Relaxed structures: HfW

In HfW, every W atom was replaced by Mo or Ta. Each began in the structure of HfW, and the atoms and the lattice relaxed within its symmetry.

HfW (Fd-3m), relaxed in PBEsol (our DFT code):
{"group": "Fd-3m", "origin": 2, "cell": {"a": 6.571}, "sites": [["Hf", "8b", 0.125, 0.125, 0.625], ["W", "8a", 0.125, 0.125, 0.125]]}

HfW (Fd-3m), relaxed in optB88-vdW (VASP):
{"group": "Fd-3m", "origin": 2, "cell": {"a": 6.633}, "sites": [["Hf", "8b", 0.125, 0.125, 0.625], ["W", "8a", 0.125, 0.125, 0.125]]}

HfW (Fd-3m), relaxed in SCAN+rVV10 (VASP):
{"group": "Fd-3m", "origin": 2, "cell": {"a": 6.548}, "sites": [["Hf", "8b", 0.125, 0.125, 0.625], ["W", "8a", 0.125, 0.125, 0.125]]}

HfW (Fd-3m), relaxed in HISS (our DFT code):
{"group": "Fd-3m", "origin": 2, "cell": {"a": 6.634}, "sites": [["Hf", "8a", 0.125, 0.125, 0.125], ["W", "8b", 0.125, 0.125, 0.625]]}

HfMo (Fd-3m), relaxed in PBEsol (our DFT code):
{"group": "Fd-3m", "origin": 2, "cell": {"a": 6.553}, "sites": [["Hf", "8b", 0.125, 0.125, 0.625], ["Mo", "8a", 0.125, 0.125, 0.125]]}

HfMo (Fd-3m), relaxed in optB88-vdW (VASP):
{"group": "Fd-3m", "origin": 2, "cell": {"a": 6.618}, "sites": [["Hf", "8b", 0.125, 0.125, 0.625], ["Mo", "8a", 0.125, 0.125, 0.125]]}

HfMo (Fd-3m), relaxed in SCAN+rVV10 (VASP):
{"group": "Fd-3m", "origin": 2, "cell": {"a": 6.554}, "sites": [["Hf", "8b", 0.125, 0.125, 0.625], ["Mo", "8a", 0.125, 0.125, 0.125]]}

HfMo (Fd-3m), relaxed in r2SCAN (our DFT code):
{"group": "Fd-3m", "origin": 2, "cell": {"a": 6.613}, "sites": [["Hf", "8a", 0.125, 0.125, 0.125], ["Mo", "8b", 0.125, 0.125, 0.625]]}

HfMo (Fd-3m), relaxed in HSE06 (our DFT code):
{"group": "Fd-3m", "origin": 2, "cell": {"a": 6.61}, "sites": [["Hf", "8a", 0.125, 0.125, 0.125], ["Mo", "8b", 0.125, 0.125, 0.625]]}

HfMo (Fd-3m), relaxed in HISS (our DFT code):
{"group": "Fd-3m", "origin": 2, "cell": {"a": 6.608}, "sites": [["Hf", "8b", 0.125, 0.125, 0.625], ["Mo", "8a", 0.125, 0.125, 0.125]]}

HfTa (Fd-3m), unstable to distortion according to a learned potential, relaxed in PBEsol (our DFT code):
{"group": "Fd-3m", "origin": 2, "cell": {"a": 6.751}, "sites": [["Hf", "8b", 0.125, 0.125, 0.625], ["Ta", "8a", 0.125, 0.125, 0.125]]}

HfTa (Fd-3m), unstable to distortion according to a learned potential, relaxed in optB88-vdW (VASP):
{"group": "Fd-3m", "origin": 2, "cell": {"a": 6.813}, "sites": [["Hf", "8b", 0.125, 0.125, 0.625], ["Ta", "8a", 0.125, 0.125, 0.125]]}

HfTa (Fd-3m), unstable to distortion according to a learned potential, relaxed in SCAN+rVV10 (VASP):
{"group": "Fd-3m", "origin": 2, "cell": {"a": 6.723}, "sites": [["Hf", "8b", 0.125, 0.125, 0.625], ["Ta", "8a", 0.125, 0.125, 0.125]]}

HfTa (Fd-3m), unstable to distortion according to a learned potential, relaxed in r2SCAN (our DFT code):
{"group": "Fd-3m", "origin": 2, "cell": {"a": 6.815}, "sites": [["Hf", "8b", 0.125, 0.125, 0.625], ["Ta", "8a", 0.125, 0.125, 0.125]]}

HfTa (Fd-3m), unstable to distortion according to a learned potential, relaxed in HSE06 (our DFT code):
{"group": "Fd-3m", "origin": 2, "cell": {"a": 6.845}, "sites": [["Hf", "8b", 0.125, 0.125, 0.625], ["Ta", "8a", 0.125, 0.125, 0.125]]}

HfTa (Fd-3m), unstable to distortion according to a learned potential, relaxed in HISS (our DFT code):
{"group": "Fd-3m", "origin": 2, "cell": {"a": 6.853}, "sites": [["Hf", "8b", 0.125, 0.125, 0.625], ["Ta", "8a", 0.125, 0.125, 0.125]]}

HfTa (Fd-3m), held on the lattice of HfW, relaxed in PBEsol (our DFT code):
{"group": "Fd-3m", "origin": 2, "cell": {"a": 6.571}, "sites": [["Hf", "8b", 0.125, 0.125, 0.625], ["Ta", "8a", 0.125, 0.125, 0.125]]}

HfTa (Fd-3m), held on the lattice of HfW, relaxed in optB88-vdW (VASP):
{"group": "Fd-3m", "origin": 2, "cell": {"a": 6.633}, "sites": [["Hf", "8b", 0.125, 0.125, 0.625], ["Ta", "8a", 0.125, 0.125, 0.125]]}

HfTa (Fd-3m), held on the lattice of HfW, relaxed in SCAN+rVV10 (VASP):
{"group": "Fd-3m", "origin": 2, "cell": {"a": 6.548}, "sites": [["Hf", "8b", 0.125, 0.125, 0.625], ["Ta", "8a", 0.125, 0.125, 0.125]]}

HfTa (Fd-3m), held on the lattice of HfW, relaxed in r2SCAN (our DFT code):
{"group": "Fd-3m", "origin": 2, "cell": {"a": 6.622}, "sites": [["Hf", "8b", 0.125, 0.125, 0.625], ["Ta", "8a", 0.125, 0.125, 0.125]]}

HfTa (Fd-3m), held on the lattice of HfW, relaxed in HSE06 (our DFT code):
{"group": "Fd-3m", "origin": 2, "cell": {"a": 6.628}, "sites": [["Hf", "8b", 0.125, 0.125, 0.625], ["Ta", "8a", 0.125, 0.125, 0.125]]}

HfTa (Fd-3m), held on the lattice of HfW, relaxed in HISS (our DFT code):
{"group": "Fd-3m", "origin": 2, "cell": {"a": 6.634}, "sites": [["Hf", "8b", 0.125, 0.125, 0.625], ["Ta", "8a", 0.125, 0.125, 0.125]]}
